Computed properties of In2BAl5N8 (Cm)

This crystal was built from In2GaAl5N8 (Cm; itself made from AlN by substitution) by replacing Ga by B.

r2SCAN: meta-GGA DFT (our DFT code), gave the structure
G0W0@r2SCAN: many-body GW (VASP), at the r2SCAN geometry
PBEsol: plane-wave DFT (our DFT code), relaxed for itself

Computing times, on virtual CPUs of a shared Intel Xeon server
Method | k-points | One run
r2SCAN (our DFT code) | 8×8×8 | 2 min on 12 CPUs
PBEsol (our DFT code) | 8×8×8 | 3.6 min on 6 CPUs
r2SCAN+D3(BJ)-ATM (our DFT code) | 8×8×8 | 2.8 min on 4 CPUs
G0W0@r2SCAN (VASP) | 3×3×3 | not given
One run is the wall time to compute the 16-atom cell from scratch, at fixed geometry with those k-points, plus any analysis of its bands, orbitals and charges, which differs between methods.

A machine-learned potential finds that this structure, once disturbed, distorts and gains at least 35 meV per atom. The G0W0@r2SCAN gap is rough, as its basis and k-mesh aren't fully converged.

The crystal is monoclinic (Cm). Its primitive cell in POSCAR format:
In2BAl5N8
1.0
0 -3.1315 0
-5.7886 1.5658 -0.0329
-0.6149 1.5658 -9.6937
N Al B In
8 5 1 2
Direct
0.9405 0.7476 0.1334
0.1933 0.4392 0.9473
0.4652 0.0222 0.9082
0.6859 0.7203 0.6516
0.9245 0.1957 0.6533
0.1926 0.9801 0.4051
0.4102 0.4655 0.355
0.7001 0.2007 0.1996
0.7538 0.4514 0.0561
0.512 0.9272 0.0967
0.0105 0.1727 0.8482
0.7459 0.9682 0.5236
0.9877 0.657 0.3184
0.2516 0.2086 0.2945
0.2598 0.7238 0.7958
0.4863 0.3996 0.573

At 0 K, r2SCAN finds it unstable, with imaginary vibration at the zone centre (down to 348i cm⁻¹).

Band gap (eV): r2SCAN gives 2.37, G0W0@r2SCAN gives 3.25, PBEsol gives 1.88
Formation energy (eV/atom): r2SCAN gives −0.979, PBEsol gives −0.872
Volume per atom (Å³): r2SCAN gives 10.98, PBEsol gives 10.97
Harmonic-mean electron mass (m_e): r2SCAN gives 0.280

In r2SCAN the gap is indirect; the valence edge is mainly N p; the conduction edge is mainly N s and In s.